Relaxed structures: GaAs

One point defect at a time was put into strained GaAs: As vacancy; Ga interstitial; As interstitial. The perfect cell has 32 atoms. Its lattice was held, and the atoms relaxed.

A neutral As vacancy in GaAs (I-4m2), under -3% of biaxial strain in the (001) plane, 32-atom cell, relaxed in PBEsol (GPAW):
{"group": "I-42m", "cell": {"a": 10.982, "c": 11.748}, "sites": [["As", "2b", 0, 0, 0.5], ["As", "4c", 0, 0.5, 0], ["As", "8i", 0.2263, 0.2263, 0.006], ["As", "16j", 0.0013, 0.2478, 0.2564], ["Ga", "8i", 0.0866, 0.0866, 0.1305], ["Ga", "8i", 0.1357, 0.1357, 0.6173], ["Ga", "16j", 0.1224, 0.3673, 0.8749]]}

A neutral Ga interstitial in GaAs (I-4m2), under -3% of biaxial strain in the (001) plane, 32-atom cell, relaxed in PBEsol (GPAW):
{"group": "I-42m", "cell": {"a": 10.982, "c": 11.748}, "sites": [["As", "4d", 0, 0.5, 0.25], ["As", "4e", 0, 0, 0.2484], ["As", "8f", 0, 0.2542, 0], ["As", "8g", 0, 0.2493, 0.5], ["As", "8i", 0.2425, 0.2425, 0.2432], ["Ga", "2a", 0, 0, 0], ["Ga", "8i", 0.1226, 0.1226, 0.3761], ["Ga", "8i", 0.1358, 0.1358, 0.8674], ["Ga", "16j", 0.122, 0.3757, 0.6243]]}

A neutral As interstitial in GaAs (I-4m2), under -3% of biaxial strain in the (001) plane, 32-atom cell, relaxed in PBEsol (GPAW):
33
Lattice="-7.7653 0 5.8738 -7.7653 0 -5.8738 0 -7.7653 -5.8738" pbc="T T T"
As -7.78 -6.758 -10.461
Ga -9.879 -5.738 -8.576
Ga -5.681 -5.738 -8.576
As -7.78 -5.743 -7.297
Ga -11.765 -7.75 -5.879
Ga -3.795 -7.75 -5.879
Ga -7.78 -7.698 -5.861
Ga -7.78 -3.843 -5.783
As -9.778 -7.734 -4.464
As -5.782 -7.734 -4.464
As -9.773 -3.736 -4.429
As -5.787 -3.736 -4.429
As -13.576 -3.918 -4.339
As -1.984 -3.918 -4.339
As -9.91 -0.002 -4.064
As -5.651 -0.002 -4.064
Ga -9.852 -5.738 -3.117
Ga -5.708 -5.738 -3.117
Ga -9.667 -1.998 -2.743
Ga -5.894 -1.998 -2.743
As -7.78 -5.493 -1.934
As -11.712 -1.893 -1.479
As -3.848 -1.893 -1.479
As -11.492 -5.724 -1.326
As -4.068 -5.724 -1.326
As -7.78 -2.013 -1.248
Ga -7.78 -7.61 -0.892
Ga -11.615 -3.744 0.038
Ga -3.946 -3.744 0.038
Ga -7.78 -4.107 0.118
Ga -9.744 -1.916 2.851
Ga -5.817 -1.916 2.851
As -7.78 -2.065 4.262
